Relaxed structures: Ta3Al2C3Si2

Biaxial strain was applied to Ta3Al2C3Si2 in the (10-10) plane. Positive strain is tensile. The atoms and the rest of the lattice relaxed, so that the only stress is the imposed one.

Ta3Al2C3Si2 (R3m), -0.75% biaxial strain in the (10-10) plane, relaxed in PBEsol (Quantum ESPRESSO):
{"group": "Cm", "cell": {"a": 5.346, "b": 3.052, "c": 15.527, "beta": 96.5}, "sites": [["Al", "2a", 0.0906, 0.5, 0.7722], ["Al", "2a", 0.2861, 0.5, 0.3559], ["C", "2a", 0.0968, 0, 0.2893], ["C", "2a", 0.2064, 0.5, 0.1186], ["C", "2a", 0.4017, 0.5, 0.7063], ["Si", "2a", 0.3018, 0, 0.9062], ["Si", "2a", 0.4961, 0, 0.4901], ["Ta", "2a", 0.0134, 0, 0.0406], ["Ta", "2a", 0.2065, 0, 0.621], ["Ta", "2a", 0.4005, 0, 0.1999]]}

Ta3Al2C3Si2 (R3m), +0.75% biaxial strain in the (10-10) plane, relaxed in PBEsol (Quantum ESPRESSO):
{"group": "Cm", "cell": {"a": 5.306, "b": 3.098, "c": 15.762, "beta": 96.52}, "sites": [["Al", "2a", 0.2161, 0, 0.6454], ["Al", "2a", 0.4094, 0, 0.2285], ["C", "2a", 0.0975, 0, 0.2939], ["C", "2a", 0.294, 0, 0.8811], ["C", "2a", 0.4044, 0.5, 0.7116], ["Si", "2a", 0.0022, 0.5, 0.5093], ["Si", "2a", 0.1974, 0.5, 0.0926], ["Ta", "2a", 0.1008, 0.5, 0.8005], ["Ta", "2a", 0.2923, 0.5, 0.3788], ["Ta", "2a", 0.4859, 0.5, 0.9583]]}

Ta3Al2C3Si2 (R3m), +1.5% biaxial strain in the (10-10) plane, relaxed in PBEsol (Quantum ESPRESSO):
{"group": "Cm", "cell": {"a": 5.286, "b": 3.121, "c": 15.879, "beta": 96.51}, "sites": [["Al", "2a", 0.2174, 0, 0.6461], ["Al", "2a", 0.4095, 0, 0.2289], ["C", "2a", 0.097, 0, 0.2941], ["C", "2a", 0.2942, 0, 0.8809], ["C", "2a", 0.4051, 0.5, 0.7121], ["Si", "2a", 0.0011, 0.5, 0.5089], ["Si", "2a", 0.1969, 0.5, 0.092], ["Ta", "2a", 0.1015, 0.5, 0.8007], ["Ta", "2a", 0.2917, 0.5, 0.3786], ["Ta", "2a", 0.4855, 0.5, 0.9577]]}

Ta3Al2C3Si2 (R3m), +1.5% biaxial strain in the (10-10) plane, other dimensions held, relaxed in PBEsol (Quantum ESPRESSO):
{"group": "Cm", "cell": {"a": 5.326, "b": 3.121, "c": 15.876, "beta": 96.42}, "sites": [["Al", "2a", 0.0901, 0.5, 0.771], ["Al", "2a", 0.2825, 0.5, 0.3535], ["C", "2a", 0.0948, 0, 0.2878], ["C", "2a", 0.2062, 0.5, 0.1191], ["C", "2a", 0.4025, 0.5, 0.7059], ["Si", "2a", 0.3037, 0, 0.9083], ["Si", "2a", 0.4985, 0, 0.4912], ["Ta", "2a", 0.0148, 0, 0.0426], ["Ta", "2a", 0.2081, 0, 0.6214], ["Ta", "2a", 0.3988, 0, 0.1992]]}
